Computed properties of AuAlNBr (R3m)

This crystal was derived from AgAlNCl (R3m; itself made from ZnO by substitution) by replacing Ag by Cu, then replacing Cl by Br, then replacing Cu by Au.

VASP relaxed the cell in PBE+D3(BJ), with PBE PAW potentials (N, Al, Br, Au), a 520 eV cutoff, Gaussian smearing of 0.1 eV.

Computing times, on virtual CPUs of a shared server
Method | k-points | One run
PBE+D3(BJ) (VASP) | 12×12×12 | 2.7 min on 1 CPU
r2SCAN+rVV10 (VASP) | 12×12×12 | 8.4 min on 2 CPUs
One run is the wall time to compute the 4-atom cell from scratch, at fixed geometry with those k-points, plus any analysis of its bands, orbitals and charges, which differs between methods.

A machine-learned potential finds that this structure, once disturbed, distorts and gains at least 643 meV per atom. The density of states is a broadened average over interpolated bands, and can be 20% or more from the value at the Fermi level itself. The formation energy's elemental references include the Br2 molecule. The Fermi velocity is from interpolated bands, which at times puts it 10 to 20% too low.

Method | Formation energy (eV/atom) | Volume per atom (Å³) | Density of states at E_F (states/eV per atom) | Mean Fermi velocity (10⁵ m/s)
PBE+D3(BJ) | 0.250 | 19.98 | 0.46 | 2.9

It has no band gap in PBE+D3(BJ).

At 0 K, local-orbital vdW-DF-cx in the program SIESTA finds it unstable, with imaginary vibration at the zone centre (down to 156i cm⁻¹). In PBE+D3(BJ) it is unstable against its elements.

data_AuAlNBr
_symmetry_space_group_name_H-M 'R3m'
_symmetry_Int_Tables_number 160
_cell_length_a 3.807
_cell_length_b 3.807
_cell_length_c 19.104
_cell_angle_alpha 90
_cell_angle_beta 90
_cell_angle_gamma 120
loop_
_atom_site_label
_atom_site_fract_x
_atom_site_fract_y
_atom_site_fract_z
N1 0 0 0.6325
Al1 0 0 0.538
Br1 0 0 0.1234
Au1 0 0 0.9562